Relaxed structures: FePt9Cu2

In FePt9Cu2, every Pt atom was replaced by Ni, Ir or Au. Each began in the structure of FePt9Cu2, and the atoms and the lattice relaxed within its symmetry.

FeAu9Cu2 (P4/mmm), held on the lattice of FePt9Cu2, spin-polarized, relaxed in PBEsol (VASP):
{"group": "P4/mmm", "cell": {"a": 3.845, "c": 11.526}, "sites": [["Au", "1c", 0.5, 0.5, 0], ["Au", "2e", 0, 0.5, 0.5], ["Au", "2h", 0.5, 0.5, 0.3338], ["Au", "4i", 0, 0.5, 0.1673], ["Cu", "2g", 0, 0, 0.3344], ["Fe", "1a", 0, 0, 0]]}
